Crystal record: Mg3Y3Ir2Au (P-62m)

The starting structure is a calculated one from the Open Quantum Materials Database.

The geometry is from r2SCAN (VASP, 500 eV cutoff) under symmetry constraints. Values from PBEsol (VASP) and the machine-learned potential PET-MAD-S 1.6 follow a separate relaxation.

Computing times, on virtual CPUs of a shared Intel Xeon server
Method | k-points | One run
r2SCAN (VASP) | 5×5×8 | not given
r2SCAN (GPAW) | 5×5×8 | 2.5 min on 6 CPUs
PBEsol (VASP) | 5×5×8 | not given
r2SCAN-L (VASP) | 5×5×8 | not given
PET-MAD-S 1.6 | n/a | under 1 s on 1 CPU
One run is the wall time to compute the 9-atom cell from scratch, at fixed geometry with those k-points, plus any analysis of its bands, orbitals and charges, which differs between methods.

The density of states is a broadened average over interpolated bands, and can be 20% or more from the value at the Fermi level itself.

Formation energy (eV/atom): r2SCAN gives −0.749, PBEsol gives −0.658, PET-MAD-S 1.6 gives −0.732
Volume per atom (Å³): r2SCAN gives 21.05, PBEsol gives 20.56, PET-MAD-S 1.6 gives 21.01
Bulk modulus (GPa): PET-MAD-S 1.6 gives 87
Density of states within 0.4 eV of E_F (states/eV per atom): r2SCAN gives 0.59, PBEsol gives 0.62

It has no band gap in r2SCAN.

At 0 K, PET-MAD-S 1.6 finds no imaginary vibration in a supercell of 18 atoms.

The crystal is hexagonal (P-62m). Its primitive cell in fractional coordinates:
a, b, c = 7.357, 7.357, 4.041 Å; α, β, γ = 90°, 90°, 120°
Mg 0 0.2514 0.5
Mg 0.2514 0 0.5
Mg 0.7486 0.7486 0.5
Y 0 0.5818 0
Y 0.5818 0 0
Y 0.4182 0.4182 0
Ir 0.6667 0.3333 0.5
Ir 0.3333 0.6667 0.5
Au 0 0 0